Computed properties of TbY2AuZn2 (P-3m1)

This crystal was modelled from Y3AuZn2 (P-3m1) by replacing 33.3% of the Y by Tb in an ordered pattern.

How was it computed?
The geometry is from PBEsol (VASP, 500 eV cutoff) under symmetry constraints. Values from the hybrid HSE06 (our DFT code) and the machine-learned potential MACE-MPA-0 follow a separate relaxation.

Computing times, on virtual CPUs of a shared AMD EPYC server
Method | k-points | One run
PBEsol (VASP) | 9×9×6 | not given
HSE06 (our DFT code) | 7×7×5 | 1.9 min on 16 CPUs
MACE-MPA-0 | n/a | under 1 s on 1 CPU
One run is the wall time to compute the 6-atom cell from scratch, at fixed geometry with those k-points, plus any analysis of its bands, orbitals and charges, which differs between methods.

PBEsol: Without U the 4f levels lie too near the Fermi level. HSE06: An open 4f shell can settle in one of several states, which need not be the lowest. HSE06 tends to make a metal's bands too wide and its moments too large, so a GGA is often nearer to measurement. The spins were started parallel, and another order may lie lower.

What does the calculation predict?
Formation energy (eV/atom): PBEsol gives −0.514, MACE-MPA-0 gives −0.528
Spin moment per atom (μB): PBEsol gives 0.99, HSE06 gives 1.07
Volume per atom (Å³): PBEsol gives 22.06, HSE06 gives 23.25, MACE-MPA-0 gives 23.19
Bulk modulus (GPa): MACE-MPA-0 gives 64

It has no band gap in PBEsol, and the states at the Fermi level are mainly Tb f. It has none in HSE06 either. PBEsol+U in our DFT code has no result, as its electronic state failed the program's own checks. All-electron PBEsol in the program FLEUR has no result, as it didn't converge within the allowed steps.

What is known of its stability?
At 0 K, MACE-MPA-0 finds no imaginary vibration in a supercell of 48 atoms.

Where are the atoms?
The crystal is trigonal (P-3m1). Its primitive cell in POSCAR format:
TbY2AuZn2
1.0
4.9988 0 0
-2.4994 4.3291 0
0 0 6.1154
Zn Tb Y Au
2 1 2 1
Direct
0.3333 0.6667 0.8489
0.6667 0.3333 0.1511
0 0 0
0.3333 0.6667 0.3349
0.6667 0.3333 0.6651
0 0 0.5